Crystal record: Pd3CoS2Te2 (P3m1)

Pd3CoS2Te2 was modelled from Pd3CoSe2Te2 (P3m1; itself made from PdTe by substitution) by replacing Se by S.

Structure relaxed by PBE in the program GPAW. Relaxed separately: the machine-learned potential PET-OMat-S, r2SCAN (VASP) and AM05 (VASP).

Computing times, on virtual CPUs of a shared server
Method | k-points | One run
PBE (GPAW) | 10×10×3 | 77 s on 8 CPUs
AM05 (VASP) | 10×10×3 | not given
r2SCAN (VASP) | 10×10×3 | not given
PET-OMat-S | n/a | under 1 s on 1 CPU
One run is the wall time to compute the 8-atom cell from scratch, at fixed geometry with those k-points, plus any analysis of its bands, orbitals and charges, which differs between methods.

A machine-learned potential finds that this structure, once disturbed, distorts and gains at least 48 meV per atom. The density of states is a broadened average over interpolated bands, and can be 20% or more from the value at the Fermi level itself. The properties listed below are for a state with no moment on Co. The formation energy's elemental references include the S8 molecule. The k-mesh alone can make changes of about 3% in the density of states, so its trend here is hardly resolved. A review of the runs doubts the density of states, as the average over energy may be far from the value at the Fermi level itself, and can even change the other way.

{"space_group": "P3m1 (No. 156)", "abc_angstrom": [3.854, 3.854, 11.437], "angles": [90, 90, 120], "sites": [["Co", "1a", 0, 0, 0.2574], ["S", "1c", 0.6667, 0.3333, 0.3434], ["S", "1c", 0.6667, 0.3333, 0.8769], ["Pd", "1a", 0, 0, 0.006], ["Pd", "1a", 0, 0, 0.489], ["Pd", "1a", 0, 0, 0.759], ["Te", "1b", 0.3333, 0.6667, 0.1449], ["Te", "1b", 0.3333, 0.6667, 0.6233]]}

Method | Formation energy (eV/atom) | Volume per atom (Å³) | Density of states within 0.4 eV of E_F (states/eV per atom)
PBE | −0.172 | 18.39 | 0.69
PET-OMat-S | −0.191 | 18.34 | n/a
r2SCAN | −0.194 | 18.12 | 0.60
AM05 | n/a | 17.47 | 0.66

It has no band gap in PBE, and the states at the Fermi level are mainly Pd d and Co d.

At 0 K, local-orbital PBE in the program SIESTA finds a vibration that is very soft or unstable.